Relaxed structures: TiNb2Si6

Films of TiNb2Si6 with (001) faces were cut to different thicknesses. Each has the bulk's composition, and bare surfaces. Indices refer to the conventional cell of the ordered crystal (C222). On the hexagonal axes of the simpler crystal in which Ti and Nb aren't told apart, (001) is of the type {0001}. The in-plane lattice was held at the bulk's, and all atoms relaxed.

The (001) surface of TiNb2Si6 (C222), 6.6 Å film, relaxed in r2SCAN:
9
Lattice="4.7707 0.0008 0 -2.3731 4.1236 0 0 0 17.3762" pbc="T T F"
Si 0.052 1.406 6.509
Si 2.345 2.718 6.509
Nb 2.385 0 6.559
Ti 0 0 8.688
Si 2.477 1.426 8.688
Si -0.079 2.699 8.688
Nb 1.199 2.062 10.817
Si 3.528 0.662 10.867
Si -1.131 3.462 10.867

The (001) surface of TiNb2Si6 (C222), 6.6 Å film, relaxed in PBEsol:
9
Lattice="4.7464 0.0001 0 -2.3616 4.1037 0 0 0 17.3762" pbc="T T F"
Si 0.037 1.393 6.512
Si 2.348 2.711 6.512
Nb 2.373 0 6.561
Ti 0 0 8.688
Si 2.45 1.41 8.688
Si -0.065 2.694 8.688
Nb 1.192 2.052 10.815
Si 3.523 0.668 10.864
Si -1.138 3.436 10.864

The (001) surface of TiNb2Si6 (C222), 6.6 Å film, relaxed in r2SCAN+SOC:
9
Lattice="4.7705 0.001 0 -2.3728 4.1232 0 0 0 17.3762" pbc="T T F"
Si 0.053 1.407 6.509
Si 2.345 2.718 6.509
Nb 2.385 0 6.559
Ti 0 0 8.688
Si 2.476 1.425 8.688
Si -0.079 2.699 8.688
Nb 1.199 2.062 10.817
Si 3.528 0.662 10.868
Si -1.13 3.462 10.868

The (001) surface of TiNb2Si6 (C222), 13.1 Å film, relaxed in r2SCAN:
18
Lattice="4.7707 0.0008 0 -2.3731 4.1236 0 0 0 23.9415" pbc="T T F"
Nb 2.385 0 6.534
Si 0.039 1.381 6.499
Si 2.358 2.744 6.499
Ti 0 0 8.694
Si 2.488 1.404 8.67
Si -0.09 2.721 8.67
Si 3.583 0.729 10.863
Nb 1.199 2.062 10.863
Si -1.185 3.395 10.863
Nb 2.385 0 13.078
Si -0.033 1.393 13.078
Si 2.431 2.731 13.078
Ti 0 0 15.247
Si 2.464 1.446 15.272
Si -0.066 2.679 15.272
Si 3.557 0.66 17.442
Nb 1.199 2.062 17.407
Si -1.16 3.464 17.442

The (001) surface of TiNb2Si6 (C222), 13.1 Å film, relaxed in PBEsol:
18
Lattice="4.7464 0.0001 0 -2.3616 4.1037 0 0 0 23.9415" pbc="T T F"
Nb 2.373 0 6.545
Si 0.031 1.374 6.511
Si 2.354 2.73 6.511
Ti 0 0 8.699
Si 2.461 1.391 8.679
Si -0.076 2.713 8.679
Si 3.565 0.718 10.864
Nb 1.192 2.052 10.867
Si -1.181 3.386 10.864
Nb 2.373 0 13.074
Si -0.027 1.382 13.078
Si 2.412 2.722 13.078
Ti 0 0 15.243
Si 2.439 1.429 15.263
Si -0.055 2.675 15.263
Si 3.543 0.663 17.43
Nb 1.192 2.052 17.396
Si -1.158 3.44 17.43

The (001) surface of TiNb2Si6 (C222), 13.1 Å film, relaxed in r2SCAN+SOC:
18
Lattice="4.7705 0.001 0 -2.3728 4.1232 0 0 0 23.9415" pbc="T T F"
Nb 2.385 0 6.534
Si 0.04 1.38 6.499
Si 2.358 2.744 6.499
Ti 0 0 8.694
Si 2.487 1.404 8.67
Si -0.09 2.72 8.67
Si 3.583 0.729 10.863
Nb 1.199 2.062 10.863
Si -1.185 3.395 10.863
Nb 2.385 0 13.078
Si -0.033 1.393 13.078
Si 2.431 2.731 13.078
Ti 0 0 15.247
Si 2.463 1.445 15.272
Si -0.066 2.679 15.272
Si 3.557 0.66 17.443
Nb 1.199 2.062 17.407
Si -1.159 3.464 17.443

The (001) surface of TiNb2Si6 (C222), 19.7 Å film, relaxed in r2SCAN:
27
Lattice="4.7707 0.0008 0 -2.3731 4.1236 0 0 0 30.5067" pbc="T T F"
Nb 2.385 0 6.527
Si 0.044 1.377 6.496
Si 2.353 2.748 6.496
Ti 0 0 8.693
Si 2.488 1.402 8.665
Si -0.091 2.723 8.665
Si 3.583 0.73 10.86
Nb 1.199 2.062 10.859
Si -1.186 3.395 10.86
Nb 2.385 0 13.065
Si -0.033 1.385 13.075
Si 2.43 2.739 13.075
Ti 0 0 15.253
Si 2.475 1.424 15.253
Si -0.077 2.7 15.253
Si 3.589 0.725 17.432
Nb 1.199 2.062 17.442
Si -1.192 3.399 17.432
Nb 2.385 0 19.648
Si -0.034 1.393 19.646
Si 2.431 2.732 19.646
Ti 0 0 21.814
Si 2.462 1.447 21.842
Si -0.065 2.677 21.842
Si 3.558 0.654 24.01
Nb 1.199 2.062 23.98
Si -1.161 3.47 24.01

The (001) surface of TiNb2Si6 (C222), 19.7 Å film, relaxed in PBEsol:
27
Lattice="4.7464 0.0001 0 -2.3616 4.1037 0 0 0 30.5067" pbc="T T F"
Nb 2.373 0 6.543
Si 0.034 1.371 6.514
Si 2.351 2.732 6.514
Ti 0 0 8.703
Si 2.462 1.389 8.68
Si -0.077 2.715 8.68
Si 3.566 0.718 10.867
Nb 1.192 2.052 10.868
Si -1.181 3.386 10.867
Nb 2.373 0 13.068
Si -0.027 1.375 13.08
Si 2.412 2.729 13.08
Ti 0 0 15.253
Si 2.449 1.409 15.253
Si -0.064 2.694 15.253
Si 3.571 0.715 17.427
Nb 1.192 2.052 17.439
Si -1.186 3.389 17.427
Nb 2.373 0 19.638
Si -0.028 1.381 19.64
Si 2.413 2.723 19.64
Ti 0 0 21.804
Si 2.437 1.431 21.827
Si -0.053 2.673 21.827
Si 3.543 0.66 23.992
Nb 1.192 2.052 23.964
Si -1.159 3.444 23.992

The (001) surface of TiNb2Si6 (C222), 19.7 Å film, relaxed in r2SCAN+SOC:
27
Lattice="4.7705 0.001 0 -2.3728 4.1232 0 0 0 30.5067" pbc="T T F"
Nb 2.385 0 6.527
Si 0.045 1.377 6.496
Si 2.353 2.748 6.496
Ti 0 0 8.693
Si 2.488 1.402 8.665
Si -0.09 2.722 8.665
Si 3.583 0.73 10.86
Nb 1.199 2.062 10.859
Si -1.186 3.395 10.86
Nb 2.385 0 13.065
Si -0.033 1.385 13.074
Si 2.43 2.739 13.074
Ti 0 0 15.253
Si 2.474 1.424 15.253
Si -0.077 2.7 15.253
Si 3.589 0.725 17.432
Nb 1.199 2.062 17.442
Si -1.192 3.399 17.432
Nb 2.385 0 19.648
Si -0.034 1.393 19.647
Si 2.431 2.732 19.647
Ti 0 0 21.814
Si 2.462 1.447 21.842
Si -0.064 2.677 21.842
Si 3.558 0.654 24.011
Nb 1.199 2.062 23.98
Si -1.16 3.47 24.011
